SrZn2Bi2 (I4/mmm)

SrZn2Bi2 was derived from BaZn2Bi2 (I4/mmm) by replacing Ba by Sr.

How was it computed?
We optimised the atoms and lattice with plane-wave r2SCAN in VASP, keeping the symmetry. We then ran SG4 (VASP) on the result. For comparison we relaxed it with PBEsol (GPAW) and the machine-learned potential PET-OMat-S.

Computing times, on virtual CPUs of a shared AMD EPYC server
Method | k-points | One run
r2SCAN (VASP) | 9×9×9 | not given
r2SCAN (GPAW) | 9×9×9 | 7.5 min on 8 CPUs
PBEsol (GPAW) | 9×9×9 | 5 min on 2 CPUs
SG4 (VASP) | 9×9×9 | not given
HSE06 (VASP) | 8×8×8 | not given
PET-OMat-S | n/a | under 1 s on 1 CPU
One run is the wall time to compute the 5-atom cell from scratch, at fixed geometry with those k-points, plus any analysis of its bands, orbitals and charges, which differs between methods. HSE06 (VASP) takes its exact exchange from every second k-point along each axis.

SG4 is a GGA for solids, built on the semiclassical atom's expansion to fourth order. The density of states is a broadened average over interpolated bands, and can be 20% or more from the value at the Fermi level itself.

Where are the atoms?
The crystal is tetragonal (I4/mmm). Its primitive cell in extended XYZ format, in Å:
5
Lattice="-3.5601 0 -3.5601 3.5601 0 -3.5601 0 -5.4011 3.5601" pbc="T T T"
Zn 0 -1.193 -3.56
Zn 0 -4.208 0
Sr 0 0 0
Bi -1.78 -2.701 -1.78
Bi 1.78 -2.701 -1.78

What does the calculation predict?
Method | Formation energy (eV/atom) | Volume per atom (Å³) | Bulk modulus (GPa) | Density of states within 0.4 eV of E_F (states/eV per atom)
r2SCAN | −0.338 | 27.38 | n/a | 0.28
PBEsol | −0.300 | 26.49 | n/a | 0.31
PET-OMat-S | −0.287 | 28.22 | 44 | n/a
SG4 | n/a | n/a | n/a | 0.33

It has no band gap in r2SCAN. It has none in HSE06 either.

What is known of its stability?
At 0 K, PET-OMat-S finds no imaginary vibration in a supercell of 40 atoms.